Orthorhombic Al2NCl from first principles

Al2NCl was built from In2NCl (Pmn21; itself made from InS by substitution) by replacing In by Al.

Method
The geometry is from rev-vdW-DF2 (VASP, 520 eV cutoff) under symmetry constraints. Single-point runs followed with the hybrid HSE06@PBE (GPAW).

Computing times, on virtual CPUs of a shared server
Method | k-points | One run
rev-vdW-DF2 (VASP) | 8×2×5 | not given
HSE06@PBE (GPAW) | 4×1×3 | 57 s on 2 CPUs
One run is the wall time to compute the 8-atom cell from scratch, at fixed geometry with those k-points, plus any analysis of its bands, orbitals and charges, which differs between methods.

A machine-learned potential finds that this structure, once disturbed, distorts and gains at least 114 meV per atom. The HSE06@PBE k-mesh misses a band edge, which was reached by a step of 0.37 eV along the rev-vdW-DF2 bands.

Structure
data_Al2NCl
_symmetry_space_group_name_H-M 'Pmn21'
_symmetry_Int_Tables_number 31
_cell_length_a 2.96
_cell_length_b 10.202
_cell_length_c 4.489
_cell_angle_alpha 90
_cell_angle_beta 90
_cell_angle_gamma 90
loop_
_atom_site_label
_atom_site_fract_x
_atom_site_fract_y
_atom_site_fract_z
N1 0 0.0922 0.022
Cl1 0 0.379 0.8686
Al1 0 0.9223 0.8151
Al2 0 0.7909 0.2944

Properties
Method | Band gap (eV) | Formation energy (eV/atom) | Volume per atom (Å³)
rev-vdW-DF2 | 1.00 | −0.962 | 16.95
HSE06@PBE | 1.48 | n/a | n/a

In rev-vdW-DF2 the gap is direct; the valence edge is mainly Al p and Al s; the conduction edge is mainly Al p and N s.